Relaxed structures: FeSe2

A uniaxial stress strained FeSe2 along [010]. Positive strain is tensile. The atoms and the rest of the lattice relaxed, so that the only stress is the imposed one.

FeSe2 (Pnnm), -1.2% uniaxial strain along [010], relaxed in PBE (Quantum ESPRESSO) (doubtful):
{"group": "Pnnm", "cell": {"a": 4.812, "b": 5.706, "c": 3.604}, "sites": [["Fe", "2a", 0, 0, 0], ["Se", "4g", 0.2187, 0.6322, 0]]}

FeSe2 (Pnnm), +1.2% uniaxial strain along [010], relaxed in PBE (Quantum ESPRESSO) (doubtful):
{"group": "Pnnm", "cell": {"a": 4.794, "b": 5.845, "c": 3.593}, "sites": [["Fe", "2a", 0, 0, 0], ["Se", "4g", 0.2178, 0.6328, 0]]}

FeSe2 (Pnnm), +2.4% uniaxial strain along [010], relaxed in PBE (Quantum ESPRESSO) (doubtful):
{"group": "Pnnm", "cell": {"a": 4.787, "b": 5.914, "c": 3.588}, "sites": [["Fe", "2a", 0, 0, 0], ["Se", "4g", 0.2175, 0.6329, 0]]}

FeSe2 (Pnnm), +2.4% uniaxial strain along [010], other dimensions held, relaxed in PBE (Quantum ESPRESSO) (doubtful):
{"group": "Pnnm", "cell": {"a": 4.802, "b": 5.914, "c": 3.598}, "sites": [["Fe", "2a", 0, 0, 0], ["Se", "4g", 0.2178, 0.6328, 0]]}
